Zn2GeSiAs4 (P1)

Zn2GeSiAs4 was built from Hg2GeSiAs4 (I-4) by rearranging the Si and Hg atoms into a pattern of space group P1, then replacing Hg by Zn.

VASP relaxed the cell in r2SCAN, with PBE PAW potentials (Si, Zn, Ge_d, As), a 500 eV cutoff, Gaussian smearing of 0.1 eV. A copy was also relaxed with PBEsol (VASP) and the machine-learned potential PET-OMat-S.

Computing times, on virtual CPUs of a shared Intel Xeon server
Method | k-points | One run
r2SCAN (VASP) | 5×5×4 | 4.8 min on 16 CPUs
PBEsol (VASP) | 5×5×4 | 3.9 min on 6 CPUs
PET-OMat-S | n/a | under 1 s on 1 CPU
One run is the wall time to compute the 16-atom cell from scratch, at fixed geometry with those k-points, plus any analysis of its bands, orbitals and charges, which differs between methods.

The crystal is triclinic, P1 (No. 1), with a = 6.868 Å, b = 6.878 Å, c = 7.959 Å, α = 90.0°, β = 90.0°, γ = 109.5°. Its sites are Si (0.006, 0.509, 0.248), (0.007, 0.010, 0.999); Zn (0.493, 0.993, 0.753), (0.492, 0.492, 0.501), (0.484, 0.001, 0.250), (0.015, 0.497, 0.747); Ge (0.481, 0.501, 0.999), (0.020, 0.999, 0.502); As (0.874, 0.628, 0.002), (0.388, 0.124, 0.504), (0.871, 0.132, 0.246), (0.382, 0.628, 0.748), (0.874, 0.617, 0.494), (0.372, 0.124, 0.999), (0.369, 0.627, 0.253), (0.871, 0.117, 0.754). Zn has 4 As at 2.37 to 2.54 Å; Si has 4 As at 2.35 to 2.47 Å; Ge has 4 As at 2.37 to 2.58 Å.

At 0 K, PET-OMat-S finds no imaginary vibration in a supercell of 64 atoms.

Property | r2SCAN | PBEsol | PET-OMat-S
Formation energy (eV/atom) | −0.204 | −0.099 | −0.130
Volume per atom (Å³) | 22.16 | 22.05 | 23.06
Bulk modulus (GPa) | n/a | n/a | 59

It has no band gap in r2SCAN.